RbPtF6 (R-3m)

RbPtF6 was built from RbPdF6 (R-3m) by replacing Pd by Pt.

We optimised the atoms and lattice with plane-wave r2SCAN in VASP, keeping the symmetry. For comparison we relaxed it with PBEsol (Quantum ESPRESSO), the machine-learned potential SevenNet-l3i5 and optPBE-vdW (VASP).

Computing times, on virtual CPUs of a shared Intel Xeon server
Method | k-points | One run
r2SCAN (VASP) | 8×8×8 | not given
r2SCAN (GPAW) | 8×8×8 | 3.2 min on 6 CPUs
PBEsol (Quantum ESPRESSO) | 8×8×8 | not given
optPBE-vdW (VASP) | 8×8×8 | not given
SCAN (GPAW) | 8×8×8 | 2.8 min on 6 CPUs
SevenNet-l3i5 | n/a | under 1 s on 1 CPU
One run is the wall time to compute the 8-atom cell from scratch, at fixed geometry with those k-points, plus any analysis of its bands, orbitals and charges, which differs between methods.

optPBE-vdW is a nonlocal van der Waals functional whose exchange was fitted to molecular dimers. The density of states is a broadened average over interpolated bands, and can be 20% or more from the value at the Fermi level itself.

{"space_group": "R-3m (No. 166, hexagonal axes)", "abc_angstrom": [7.682, 7.682, 7.508], "angles": [90, 90, 120], "sites": [["F", "18h", 0.2176, 0.4353, 0.0164], ["Rb", "3a", 0, 0, 0], ["Pt", "3b", 0, 0, 0.5]]}

Property | Method and value
Formation energy (eV/atom) | r2SCAN gives −1.905, PBEsol gives −1.766, optPBE-vdW gives −1.889
Volume per atom (Å³) | r2SCAN gives 15.99, PBEsol gives 16.44, SevenNet-l3i5 gives 17.04, optPBE-vdW gives 16.54
Bulk modulus (GPa) | SevenNet-l3i5 gives 14
Density of states at E_F (states/eV per atom) | r2SCAN gives 1.46, PBEsol gives 1.51, optPBE-vdW gives 1.49

It has no band gap in r2SCAN, and the states at the Fermi level are mainly Pt d and F p. Local-orbital LDA in the program SIESTA disagrees on the volume per atom, giving 13.69 Å³. The hybrid HSE06 in the program VASP has no result, as it failed a test of convergence.

A sample of this composition has been made, with a cell that fits R-3 (quoted by Mazej et al., 2007).

At 0 K, SevenNet-l3i5 finds it unstable, with imaginary vibration at the zone centre (down to 39i cm⁻¹).